Relaxed structures: IrNiSi4

In IrNiSi4 at 2 GPa, every Ni atom was replaced by Ti, Co, Pd or Pt. Each began in the structure of IrNiSi4, and the atoms and the lattice relaxed at 2 GPa within its symmetry.

IrNiSi4 (R-3m), at 2 GPa, relaxed in PBEsol (VASP):
{"group": "R-3m", "cell": {"a": 3.903, "c": 19.146}, "sites": [["Ir", "3a", 0, 0, 0], ["Ni", "3b", 0, 0, 0.5], ["Si", "6c", 0, 0, 0.1278], ["Si", "6c", 0, 0, 0.3789]]}

IrNiSi4 (R-3m), at 2 GPa, relaxed in PBE (CP2K):
{"group": "R-3m", "cell": {"a": 3.939, "c": 19.282}, "sites": [["Ir", "3a", 0, 0, 0], ["Ni", "3b", 0, 0, 0.5], ["Si", "6c", 0, 0, 0.1278], ["Si", "6c", 0, 0, 0.3784]]}

IrTiSi4 (R-3m), at 2 GPa, relaxed in PBEsol (VASP):
{"group": "R-3m", "cell": {"a": 3.689, "c": 23.459}, "sites": [["Ir", "3a", 0, 0, 0], ["Si", "6c", 0, 0, 0.1043], ["Si", "6c", 0, 0, 0.3857], ["Ti", "3b", 0, 0, 0.5]]}

IrTiSi4 (R-3m), at 2 GPa, relaxed in PBE (CP2K):
{"group": "R-3m", "cell": {"a": 3.714, "c": 23.702}, "sites": [["Ir", "3a", 0, 0, 0], ["Si", "6c", 0, 0, 0.1039], ["Si", "6c", 0, 0, 0.3856], ["Ti", "3b", 0, 0, 0.5]]}

IrCoSi4 (R-3m), at 2 GPa, relaxed in PBEsol (VASP):
{"group": "R-3m", "cell": {"a": 3.838, "c": 19.339}, "sites": [["Co", "3b", 0, 0, 0.5], ["Ir", "3a", 0, 0, 0], ["Si", "6c", 0, 0, 0.1292], ["Si", "6c", 0, 0, 0.3837]]}

IrCoSi4 (R-3m), at 2 GPa, relaxed in PBE (CP2K):
{"group": "R-3m", "cell": {"a": 3.863, "c": 19.551}, "sites": [["Co", "3b", 0, 0, 0.5], ["Ir", "3a", 0, 0, 0], ["Si", "6c", 0, 0, 0.1289], ["Si", "6c", 0, 0, 0.384]]}

IrPdSi4 (R-3m), at 2 GPa, relaxed in PBEsol (VASP):
{"group": "R-3m", "cell": {"a": 4.018, "c": 19.674}, "sites": [["Ir", "3a", 0, 0, 0], ["Pd", "3b", 0, 0, 0.5], ["Si", "6c", 0, 0, 0.1236], ["Si", "6c", 0, 0, 0.3733]]}

IrPdSi4 (R-3m), at 2 GPa, relaxed in PBE (CP2K):
{"group": "R-3m", "cell": {"a": 4.056, "c": 19.85}, "sites": [["Ir", "3a", 0, 0, 0], ["Pd", "3b", 0, 0, 0.5], ["Si", "6c", 0, 0, 0.1233], ["Si", "6c", 0, 0, 0.3729]]}

IrPtSi4 (R-3m), at 2 GPa, relaxed in PBEsol (VASP):
{"group": "R-3m", "cell": {"a": 4.022, "c": 19.769}, "sites": [["Ir", "3a", 0, 0, 0], ["Pt", "3b", 0, 0, 0.5], ["Si", "6c", 0, 0, 0.1229], ["Si", "6c", 0, 0, 0.3732]]}

IrPtSi4 (R-3m), at 2 GPa, relaxed in PBE (CP2K):
{"group": "R-3m", "cell": {"a": 4.052, "c": 19.932}, "sites": [["Ir", "3a", 0, 0, 0], ["Pt", "3b", 0, 0, 0.5], ["Si", "6c", 0, 0, 0.1228], ["Si", "6c", 0, 0, 0.373]]}
